Pb3Zn2SeTe4 (I4mm)

This crystal was modelled from Pb3Sn2SeTe4 (I4mm; itself made from Pb5SeTe4 by substitution) by replacing Sn by Zn.

How was it computed?
We optimised the atoms and lattice with plane-wave PBEsol, keeping the symmetry. For comparison we relaxed it with the machine-learned potential PET-OMat-S and r2SCAN+rVV10.

Computing times, on virtual CPUs of a shared Intel Xeon (Granite Rapids) server
Method | k-points | One run
PBEsol | 6×6×6 | 3.1 min on 1 CPU
r2SCAN+rVV10 | 6×6×6 | 1.9 min on 1 CPU
PET-OMat-S | n/a | under 1 s on 1 CPU
One run is the wall time to compute the 10-atom cell from scratch, at fixed geometry with those k-points, plus any analysis of its bands, orbitals and charges, which differs between methods.

A machine-learned potential finds that this structure, once disturbed, distorts and gains at least 78 meV per atom. Spin-orbit coupling is left out of the properties listed below, though the crystal holds Pb and Te.

Where are the atoms?
{"space_group": "I4mm (No. 107)", "abc_angstrom": [4.383, 4.383, 29.739], "angles": [90, 90, 90], "sites": [["Se", "2a", 0, 0, 0.488], ["Zn", "2a", 0, 0, 0.8024], ["Zn", "2a", 0, 0, 0.4011], ["Te", "2a", 0, 0, 0.101], ["Te", "2a", 0, 0, 0.7097], ["Te", "2a", 0, 0, 0.31], ["Te", "2a", 0, 0, 0.8926], ["Pb", "2a", 0, 0, 0.5946], ["Pb", "2a", 0, 0, 0.2073], ["Pb", "2a", 0, 0, 0.9934]]}

What is known of its stability?
At 0 K, PET-OMat-S finds it unstable, with imaginary vibration at the zone centre (down to 101i cm⁻¹).

What does the calculation predict?
Property | Method and value
Band gap (eV) | PBEsol gives 0.00, r2SCAN+rVV10 gives 0.19
Formation energy (eV/atom) | PBEsol gives −0.244, PET-OMat-S gives −0.287, r2SCAN+rVV10 gives −0.352
Volume per atom (Å³) | PBEsol gives 28.57, PET-OMat-S gives 30.37, r2SCAN+rVV10 gives 29.17

It has no band gap in PBEsol.